KAgNaIrH6 (F-43m)

This crystal was derived from K2NaIrH6 (Fm-3m) by replacing 50% of the K by Ag in an ordered pattern.

r2SCAN: meta-GGA DFT (our DFT code), gave the structure
G0W0@HSE06: many-body GW (VASP), at the r2SCAN geometry
PBEsol: plane-wave DFT (VASP), relaxed for itself

Computing times, on virtual CPUs of a shared AMD EPYC server
Method | k-points | One run
r2SCAN (our DFT code) | 5×5×5 | 20 s on 1 CPU
PBEsol (VASP) | 5×5×5 | not given
r2SCAN+D3(BJ) (our DFT code) | 5×5×5 | 14 s on 1 CPU
DD-RSH-CAM (VASP) | 3×3×3 | not given
HSE06 (Quantum ESPRESSO) | 3×3×3 | not given
G0W0@HSE06 (VASP) | 4×4×4 | not given
evGW@r2SCAN (VASP) | 4×4×4 | not given
RPA@r2SCAN (VASP) | n/a | not given
G0W0+BSE (VASP) | 6×6×6 | not given
One run is the wall time to compute the 10-atom cell from scratch, at fixed geometry with those k-points, plus any analysis of its bands, orbitals and charges, which differs between methods. One run of DD-RSH-CAM (VASP) leaves out the run for its permittivity. The time of a method with +BSE in its name includes its semilocal bands and screening, but not the run whose gap it borrows. The RPA's time for a cell covers about twenty starts of its program, on the primitive cell and several k-meshes, which count as one run.

A machine-learned potential finds that this structure, once disturbed, distorts and gains at least 93 meV per atom. The G0W0@HSE06 gap is rough, as its basis and k-mesh aren't fully converged. Spin-orbit coupling is left out of the properties listed below, though the crystal holds Ir.

data_KAgNaIrH6
_symmetry_space_group_name_H-M 'F-43m'
_symmetry_Int_Tables_number 216
_cell_length_a 7.642
_cell_length_b 7.642
_cell_length_c 7.642
_cell_angle_alpha 90
_cell_angle_beta 90
_cell_angle_gamma 90
loop_
_atom_site_label
_atom_site_fract_x
_atom_site_fract_y
_atom_site_fract_z
H1 0 0 0.2826
Na1 0 0 0
Ag1 0.25 0.25 0.75
K1 0.25 0.25 0.25
Ir1 0 0 0.5

At 0 K, r2SCAN finds it unstable, with imaginary vibration at the zone centre (down to 201i cm⁻¹). The RPA's numerical error is about 5 meV per atom in a crystal with a clear gap and 15 in one without, or at times three times that, so it doesn't resolve smaller differences. In RPA@r2SCAN (VASP), at the r2SCAN geometry, this crystal's formation energy from the elements is −0.133 eV/atom.

Band gap (eV): r2SCAN gives 3.44, G0W0@HSE06 gives 4.93, PBEsol gives 2.97
Formation energy (eV/atom): r2SCAN gives −0.214, PBEsol gives −0.162
Volume per atom (Å³): r2SCAN gives 11.16, PBEsol gives 10.88
Harmonic-mean electron mass (m_e): r2SCAN gives 0.532, PBEsol gives 0.511
Mean electronic permittivity: r2SCAN gives 4.28, PBEsol gives 4.85

In r2SCAN the conduction edge is mainly Na s and Ir d. evGW@r2SCAN tends to overestimate gaps. The self-consistent evGW@r2SCAN in the program VASP gives a band gap of 5.07 eV. Excitons were added by the Bethe-Salpeter equation (G0W0+BSE, in VASP), on r2SCAN bands moved rigidly to the gap of G0W0@HSE06. In tests, such excitons' binding energies lay 10 to 90% above those of published calculations. The ions are held still. In a polar crystal their screening weakens the real binding, at times severalfold if it is well under 1 eV. The equation's k-mesh and limited bands can put its refractive index 5% off, or 10% near the absorption edge. Too narrow a borrowed gap puts the excitons too low by as much, and an index too high. In G0W0+BSE, the lowest direct exciton's binding energy is 0.80 eV, the lowest bright exciton's energy is 4.38 eV and the mean refractive index at 589 nm is 2.18. The binding energy counts from the smallest direct gap, and that exciton is dark or weak.